Relaxed structures: MgCdS2

Films of MgCdS2 with (110) faces were cut to different thicknesses. Each has the bulk's composition, and bare surfaces. Indices refer to the conventional cell of the ordered crystal (P4/mmm). On the cubic axes of the simpler crystal in which Mg and Cd aren't told apart, (110) is of the type {100}. The in-plane lattice was held at the bulk's, and all atoms relaxed.

The (110) surface of MgCdS2 (P4/mmm), 8.0 Å film, relaxed in PBEsol (VASP):
12
Lattice="5.3151 0 0 0 5.3114 0 0 0 18.3111" pbc="T T F"
S 0 0 6.39
Cd 0 2.656 6.528
S 2.658 2.656 6.526
Mg 2.658 0 6.67
Cd 0 0 9.156
S 2.658 0 9.156
S 0 2.656 9.156
Mg 2.658 2.656 9.156
Mg 2.658 0 11.641
Cd 0 2.656 11.783
S 2.658 2.656 11.785
S 0 0 11.922

The (110) surface of MgCdS2 (P4/mmm), 10.6 Å film, relaxed in PBEsol (VASP):
16
Lattice="5.3151 0 0 0 5.3114 0 0 0 20.9667" pbc="T T F"
S 0 0 6.335
S 2.658 2.656 6.533
Cd 0 2.656 6.575
Mg 2.658 0 6.71
Cd 0 0 9.019
Mg 2.658 2.656 9.122
S 2.658 0 9.21
S 0 2.656 9.203
S 0 0 11.764
Mg 2.658 0 11.845
S 2.658 2.656 11.757
Cd 0 2.656 11.947
Mg 2.658 2.656 14.256
Cd 0 0 14.391
S 2.658 0 14.433
S 0 2.656 14.632

The (110) surface of MgCdS2 (P4/mmm), 13.3 Å film, relaxed in PBEsol (VASP):
20
Lattice="5.3151 0 0 0 5.3114 0 0 0 23.6223" pbc="T T F"
S 0 0 6.353
Cd 0 2.656 6.531
S 2.658 2.656 6.546
Mg 2.658 0 6.719
Cd 0 0 9.061
S 2.658 0 9.216
S 0 2.656 9.157
Mg 2.658 2.656 9.154
S 0 0 11.811
Mg 2.658 0 11.811
Cd 0 2.656 11.811
S 2.658 2.656 11.811
S 2.658 0 14.406
S 0 2.656 14.465
Mg 2.658 2.656 14.468
Cd 0 0 14.561
Mg 2.658 0 16.903
Cd 0 2.656 17.091
S 2.658 2.656 17.076
S 0 0 17.27

The (110) surface of MgCdS2 (P4/mmm), 15.9 Å film, relaxed in PBEsol (VASP):
24
Lattice="5.3151 0 0 0 5.3114 0 0 0 26.2778" pbc="T T F"
S 0 0 6.337
Cd 0 2.656 6.544
S 2.658 2.656 6.554
Mg 2.658 0 6.725
Cd 0 0 9.027
S 2.658 0 9.224
S 0 2.656 9.171
Mg 2.658 2.656 9.159
S 0 0 11.77
Mg 2.658 0 11.845
Cd 0 2.656 11.847
S 2.658 2.656 11.816
Cd 0 0 14.431
Mg 2.658 2.656 14.433
S 2.658 0 14.462
S 0 2.656 14.508
S 0 0 17.107
Mg 2.658 0 17.119
S 2.658 2.656 17.054
Cd 0 2.656 17.25
Mg 2.658 2.656 19.553
Cd 0 0 19.734
S 2.658 0 19.724
S 0 2.656 19.941
